Crystal record: Cd2HgZnS4 (P1)

Cd2HgZnS4 was modelled from Cd2HgZnTe4 (Pm; itself made from CdTe by substitution) by replacing Te by S, then rearranging the Zn and Cd atoms into a pattern of space group P1.

The geometry is from r2SCAN (VASP, 450 eV cutoff). Single-point runs followed with the hybrid HSE06 (Quantum ESPRESSO).

Computing times, on virtual CPUs of a shared Intel Xeon server
Method | k-points | One run
r2SCAN (VASP) | 4×4×4 | not given
r2SCAN (GPAW) | 4×4×4 | 45 min on 8 CPUs
LAK (VASP) | 4×4×4 | not given
HSE06 (Quantum ESPRESSO) | 2×2×2 | not given
One run is the wall time to compute the 16-atom cell from scratch, at fixed geometry with those k-points, plus any analysis of its bands, orbitals and charges, which differs between methods.

Spin-orbit coupling is left out of the properties listed below, though the crystal holds Hg. The formation energy's elemental references include the S8 molecule.

The crystal is triclinic (P1). Its primitive cell in fractional coordinates:
a, b, c = 7.822, 7.782, 8.173 Å; α, β, γ = 74.94°, 74.81°, 116.99°
Zn 0.1625 0.1638 0.172
Zn 0.0864 0.5846 0.3279
Cd 0.664 0.6647 0.1693
Cd 0.6771 0.6654 0.6624
Cd 0.1586 0.1749 0.6601
Cd 0.5857 0.0847 0.3289
S 0.3246 0.9669 0.1835
S 0.8656 0.4856 0.1771
S 0.2758 0.3768 0.8524
S 0.7635 0.8937 0.8358
S 0.8783 0.4843 0.645
S 0.3495 0.9834 0.6611
S 0.2574 0.3985 0.3189
S 0.7911 0.9102 0.3249
Hg 0.0917 0.5764 0.8387
Hg 0.5681 0.0861 0.842

At 0 K, the machine-learned potential SevenNet-0 finds no imaginary vibration at the zone centre. In r2SCAN another ordering, of space group Cm, lies 3 meV/atom lower.

Band gap (eV): r2SCAN gives 1.19, HSE06 gives 1.65
Formation energy (eV/atom): r2SCAN gives −0.676
Volume per atom (Å³): r2SCAN gives 24.00
Harmonic-mean electron mass (m_e): r2SCAN gives 0.134

In r2SCAN the gap is direct in this ordered cell; the valence edge is mainly S p; the conduction edge is mainly S s and Hg s. LDA in the program Quantum ESPRESSO disagrees on the band gap, giving 0.52 eV. PBEsol in the program VASP disagrees on the band gap, giving 0.74 eV.